Relaxed structures: WRuO4

Biaxial strain was applied to WRuO4 in the (010) plane. Positive strain is tensile. Indices refer to the conventional cell of the ordered crystal (Cmmm). On the tetragonal axes of the simpler crystal in which Ru and W aren't told apart, (010) is of the type {110}. The atoms and the rest of the lattice relaxed, so that the only stress is the imposed one.

WRuO4 (Cmmm), -1% biaxial strain in the (010) plane, relaxed in PBE (VASP):
{"group": "Cmmm", "cell": {"a": 6.749, "b": 6.937, "c": 2.802}, "sites": [["O", "4h", 0.2152, 0, 0.5], ["O", "4i", 0, 0.2922, 0], ["Ru", "2a", 0, 0, 0], ["W", "2c", 0, 0.5, 0.5]]}

WRuO4 (Cmmm), -2% biaxial strain in the (010) plane, relaxed in PBE (VASP):
{"group": "Cmmm", "cell": {"a": 6.681, "b": 6.964, "c": 2.774}, "sites": [["O", "4h", 0.2149, 0, 0.5], ["O", "4i", 0, 0.291, 0], ["Ru", "2a", 0, 0, 0], ["W", "2c", 0, 0.5, 0.5]]}

WRuO4 (Cmmm), -3% biaxial strain in the (010) plane, relaxed in PBE (VASP):
{"group": "Cmmm", "cell": {"a": 6.613, "b": 6.989, "c": 2.745}, "sites": [["O", "4h", 0.2145, 0, 0.5], ["O", "4i", 0, 0.2899, 0], ["Ru", "2a", 0, 0, 0], ["W", "2c", 0, 0.5, 0.5]]}

WRuO4 (Cmmm), -3% biaxial strain in the (010) plane, other dimensions held, relaxed in PBE (VASP):
{"group": "Cmmm", "cell": {"a": 6.613, "b": 6.909, "c": 2.745}, "sites": [["O", "4h", 0.2145, 0, 0.5], ["O", "4i", 0, 0.2894, 0], ["Ru", "2a", 0, 0, 0], ["W", "2c", 0, 0.5, 0.5]]}
